SrAgSi3 (I4mm)

SrAgSi3 was modelled from SrAuSi3 (I4mm) by replacing Au by Ag.

VASP relaxed the cell in PBE, with PBE PAW potentials (Si, Sr_sv, Ag), a 450 eV cutoff, Gaussian smearing of 0.1 eV. A copy was also relaxed with the machine-learned potential PET-MAD-S 1.6.

Computing times, on virtual CPUs of a shared server
Method | k-points | One run
PBE (VASP) | 9×9×9 | 55 s on 1 CPU
PET-MAD-S 1.6 | n/a | 1.1 s on 1 CPU
One run is the wall time to compute the 5-atom cell from scratch, at fixed geometry with those k-points, plus any analysis of its bands, orbitals and charges, which differs between methods.

The density of states is a broadened average over interpolated bands, and can be 20% or more from the value at the Fermi level itself. PBE: This metal's shear constants change too much with the k-mesh or smearing to give.

The crystal is tetragonal, I4mm (No. 107), with a = 4.397 Å, c = 10.341 Å. Its sites are Si 2a (0, 0, 0.6218), 4b (0, 1/2, 0.2418); Sr 2a (0, 0, 0.9987); Ag 2a (0, 0, 0.3734).

Property | PBE | PET-MAD-S 1.6
Formation energy (eV/atom) | −0.194 | −0.178
Volume per atom (Å³) | 20.00 | 19.72
Bulk modulus (GPa) | 72 | 73
Density of states at E_F (states/eV per atom) | 0.23 | n/a

It has no band gap in PBE.

At 0 K, PBE finds no imaginary vibration at the zone centre.